BaTa2O6 (Pbam)

The starting structure is that of BaNb2O6 (P2_1/c), with Nb replaced by Ta.

PBEsol: plane-wave DFT (VASP), gave the structure
HSE06@PBE: hybrid DFT (GPAW), at the PBEsol geometry
SevenNet-l3i5+D3(BJ): machine-learned potential, relaxed for itself

The HSE06@PBE k-mesh misses a band edge, which was reached by a step of 0.29 eV along the PBEsol bands. A static permittivity above about 25 can be sensitive to the pseudopotentials for Ba and Ta. Programs then differ by 10 to 40%, and two that agree can share an error.

The crystal is orthorhombic (Pbam). Its primitive cell in POSCAR format:
BaTa2O6
1.0
3.9176 0 0.0117
0 6.0867 0
-0.0311 0 10.4168
O Ba Ta
12 2 4
Direct
0 0.5885 0.1528
0 0.0885 0.3472
0 0.4115 0.8472
0 0.9115 0.6528
0.5 0.8839 0.1964
0.5 0.3839 0.3036
0.5 0.8034 0.464
0.5 0.3034 0.036
0.5 0.1966 0.536
0.5 0.6966 0.964
0.5 0.6161 0.6964
0.5 0.1161 0.8036
0 0 0
0 0.5 0.5
0.5 0.5549 0.1493
0.5 0.0549 0.3507
0.5 0.4451 0.8507
0.5 0.9451 0.6493

At 0 K, PBEsol finds no imaginary vibration at the zone centre.

Band gap (eV): PBEsol gives 2.86, HSE06@PBE gives 4.72
Formation energy (eV/atom): PBEsol gives −3.087, SevenNet-l3i5+D3(BJ) gives −3.044
Volume per atom (Å³): PBEsol gives 13.80, SevenNet-l3i5+D3(BJ) gives 14.04
Mean static permittivity: PBEsol gives 38.0

In PBEsol the gap is indirect; the valence edge is mainly O p; the conduction edge is mainly Ta d.

Computing times, on virtual CPUs of a shared server
Method | k-points | One run
PBEsol (VASP) | 5×3×2 | not given
HSE06@PBE (GPAW) | 3×2×1 | 2.3 min on 4 CPUs
SevenNet-l3i5+D3(BJ) | n/a | 1.3 s on 1 CPU
One run is the wall time to compute the 18-atom cell from scratch, at fixed geometry with those k-points, plus any analysis of its bands, orbitals and charges, which differs between methods.